Relaxed structures: MgLaPd

Films of MgLaPd with (10-10) faces were cut to different thicknesses. Each has the bulk's composition, and bare surfaces. The in-plane lattice was held at the bulk's, and all atoms relaxed.

The (10-10) surface of MgLaPd (P-62m), 6.6 Å film, relaxed in r2SCAN:
9
Lattice="7.7567 0 0 0 4.1529 0 0 0 18.5052" pbc="T T F"
La 5.696 0 6.611
Pd 7.631 2.076 7.253
Mg 2.888 2.076 7.584
La 0.632 0 9.253
Pd 3.946 0 9.253
Mg 5.655 2.076 9.253
Mg 2.888 2.076 10.921
Pd 7.631 2.076 11.252
La 5.696 0 11.894

The (10-10) surface of MgLaPd (P-62m), 6.6 Å film, relaxed in PBEsol:
9
Lattice="7.6303 0 0 0 4.1297 0 0 0 18.5052" pbc="T T F"
La 5.61 0 6.647
Pd 7.513 2.065 7.271
Mg 2.82 2.065 7.568
La 0.636 0 9.253
Pd 3.869 0 9.253
Mg 5.574 2.065 9.253
Mg 2.82 2.065 10.937
Pd 7.513 2.065 11.234
La 5.61 0 11.858

The (10-10) surface of MgLaPd (P-62m), 13.2 Å film, relaxed in r2SCAN:
18
Lattice="7.7567 0 0 0 4.1529 0 0 0 25.1131" pbc="T T F"
La 5.717 0 6.571
Pd 7.643 2.076 7.259
Mg 2.817 2.076 7.497
Pd 3.938 0 9.053
Mg 5.655 2.076 9.212
La 0.587 0 9.288
Mg 2.984 2.076 10.697
Pd 0.052 2.076 11.503
La 5.513 0 11.997
La 1.635 0 13.116
Pd 3.93 2.076 13.61
Mg 6.862 2.076 14.416
La 4.465 0 15.825
Mg 1.777 2.076 15.901
Pd 0.059 0 16.06
Mg 6.695 2.076 17.616
Pd 3.765 2.076 17.854
La 1.838 0 18.543

The (10-10) surface of MgLaPd (P-62m), 13.2 Å film, relaxed in PBEsol:
18
Lattice="7.6303 0 0 0 4.1297 0 0 0 25.1131" pbc="T T F"
La 5.639 0 6.665
Pd 7.522 2.065 7.333
Mg 2.762 2.065 7.545
Pd 3.863 0 9.11
La 0.596 0 9.337
Mg 5.589 2.065 9.285
Mg 2.92 2.065 10.755
Pd 0.037 2.065 11.517
La 5.408 0 12.003
La 1.593 0 13.11
Pd 3.852 2.065 13.596
Mg 6.735 2.065 14.358
La 4.411 0 15.776
Mg 1.774 2.065 15.828
Pd 0.048 0 16.003
Mg 6.577 2.065 17.568
Pd 3.707 2.065 17.78
La 1.824 0 18.448

The (10-10) surface of MgLaPd (P-62m), 19.8 Å film, relaxed in r2SCAN:
27
Lattice="7.7567 0 0 0 4.1529 0 0 0 31.721" pbc="T T F"
La 5.713 0 6.512
Pd 7.636 2.076 7.2
Mg 2.811 2.076 7.418
Pd 3.921 0 8.971
La 0.595 0 9.219
Mg 5.649 2.076 9.162
Mg 2.989 2.076 10.629
Pd 0.04 2.076 11.425
La 5.494 0 11.956
La 1.638 0 13.045
Pd 3.891 2.076 13.605
Mg 6.862 2.076 14.298
Pd 0.021 0 15.86
La 4.522 0 15.86
Mg 1.818 2.076 15.86
Mg 6.862 2.076 17.423
Pd 3.891 2.076 18.116
La 1.638 0 18.676
La 5.494 0 19.765
Pd 0.04 2.076 20.296
Mg 2.989 2.076 21.092
La 0.595 0 22.502
Mg 5.649 2.076 22.559
Pd 3.921 0 22.75
Mg 2.811 2.076 24.303
Pd 7.636 2.076 24.521
La 5.713 0 25.209

The (10-10) surface of MgLaPd (P-62m), 19.8 Å film, relaxed in PBEsol:
27
Lattice="7.6303 0 0 0 4.1297 0 0 0 31.721" pbc="T T F"
La 5.639 0 6.661
Pd 7.517 2.065 7.333
Mg 2.761 2.065 7.524
Pd 3.851 0 9.089
La 0.608 0 9.327
Mg 5.585 2.065 9.291
Mg 2.928 2.065 10.752
Pd 0.029 2.065 11.497
La 5.394 0 12.019
La 1.595 0 13.103
Pd 3.82 2.065 13.64
Mg 6.729 2.065 14.304
Pd 0.017 0 15.86
La 4.451 0 15.86
Mg 1.813 2.065 15.86
Mg 6.729 2.065 17.417
Pd 3.82 2.065 18.081
La 1.595 0 18.618
La 5.394 0 19.702
Pd 0.029 2.065 20.224
Mg 2.928 2.065 20.969
La 0.608 0 22.394
Mg 5.585 2.065 22.43
Pd 3.851 0 22.632
Mg 2.761 2.065 24.197
Pd 7.517 2.065 24.388
La 5.639 0 25.06
